Crystal record: Ti9AlGa5 (Cm)

This crystal was modelled from Ti3Al2 (R-3m) by replacing 83.3% of the Al by Ga in an ordered pattern.

How was it computed?
VASP relaxed the cell in PBEsol, with PBE PAW potentials (Al, Ti_sv, Ga_d), a 450 eV cutoff, Gaussian smearing of 0.1 eV. That geometry also served for N12 (VASP). A copy was also relaxed with the machine-learned potential PET-OMat-S.

Computing times, on virtual CPUs of a shared AMD EPYC server
Method | k-points | One run
PBEsol (VASP) | 6×6×6 | 5.8 min on 16 CPUs
N12 (VASP) | 6×6×6 | 9.4 min on 12 CPUs
PET-OMat-S | n/a | under 1 s on 1 CPU
One run is the wall time to compute the 15-atom cell from scratch, at fixed geometry with those k-points, plus any analysis of its bands, orbitals and charges, which differs between methods.

N12 is a nonseparable gradient functional of the Minnesota family, fitted to molecules and solids. The spins were started parallel, and another order may lie lower.

Where are the atoms?
{"space_group": "Cm (No. 8)", "abc_angstrom": [7.651, 13.258, 5.282], "angles": [90, 118.85, 90], "sites": [["Ga", "4b", 0.2573, 0.3338, 0.7741], ["Al", "2a", 0.2609, 0, 0.7788], ["Ga", "4b", 0.0711, 0.3351, 0.2204], ["Ga", "2a", 0.079, 0, 0.222], ["Ti", "4b", 0.1644, 0.1685, 0.9989], ["Ti", "2a", 0.671, 0, 0.0012], ["Ti", "4b", 0.4618, 0.3341, 0.3844], ["Ti", "2a", 0.4657, 0, 0.3979], ["Ti", "4b", 0.3718, 0.1686, 0.6138], ["Ti", "2a", 0.8706, 0, 0.6168]]}

What does the calculation predict?
Method | Formation energy (eV/atom) | Spin moment per atom (μB) | Volume per atom (Å³) | Bulk modulus (GPa)
PBEsol | −0.388 | 0.15 | 15.64 | n/a
PET-OMat-S | −0.349 | n/a | 16.30 | 114
N12 | n/a | 0.00 | n/a | n/a

It has no band gap in PBEsol, and the states at the Fermi level are mainly Ti d.

What is known of its stability?
At 0 K, PET-OMat-S finds no imaginary vibration in a supercell of 60 atoms.